Relaxed structures: KNaFeF4

Hydrostatic pressure was applied to KNaFeF4. The atoms and the lattice relaxed at each pressure.

KNaFeF4 (started in I4mm), at 3 GPa, spin-polarized, relaxed in PBEsol:
{"group": "Fmm2", "cell": {"a": 5.729, "b": 5.729, "c": 11.911}, "sites": [["F", "4a", 0, 0, 0.1701], ["F", "4a", 0, 0, 0.8396], ["F", "8b", 0.25, 0.25, 0.4923], ["Fe", "4a", 0, 0, 0.0031], ["K", "4a", 0, 0, 0.6403], ["Na", "4a", 0, 0, 0.3622]]}

KNaFeF4 (I4mm), at 6 GPa, spin-polarized, relaxed in PBEsol:
{"group": "I4mm", "cell": {"a": 3.987, "c": 11.766}, "sites": [["F", "2a", 0, 0, 0.1725], ["F", "2a", 0, 0, 0.8386], ["F", "4b", 0, 0.5, 0.491], ["Fe", "2a", 0, 0, 0.0042], ["K", "2a", 0, 0, 0.6402], ["Na", "2a", 0, 0, 0.3623]]}

KNaFeF4 (I4mm), at 9 GPa, spin-polarized, relaxed in PBEsol:
{"group": "I4mm", "cell": {"a": 3.933, "c": 11.644}, "sites": [["F", "2a", 0, 0, 0.1745], ["F", "2a", 0, 0, 0.8379], ["F", "4b", 0, 0.5, 0.4896], ["Fe", "2a", 0, 0, 0.0055], ["K", "2a", 0, 0, 0.6402], ["Na", "2a", 0, 0, 0.3627]]}

KNaFeF4 (I4mm), at 12 GPa, spin-polarized, relaxed in PBEsol:
{"group": "I4mm", "cell": {"a": 3.884, "c": 11.543}, "sites": [["F", "2a", 0, 0, 0.1763], ["F", "2a", 0, 0, 0.8374], ["F", "4b", 0, 0.5, 0.4881], ["Fe", "2a", 0, 0, 0.0068], ["K", "2a", 0, 0, 0.6401], ["Na", "2a", 0, 0, 0.3631]]}
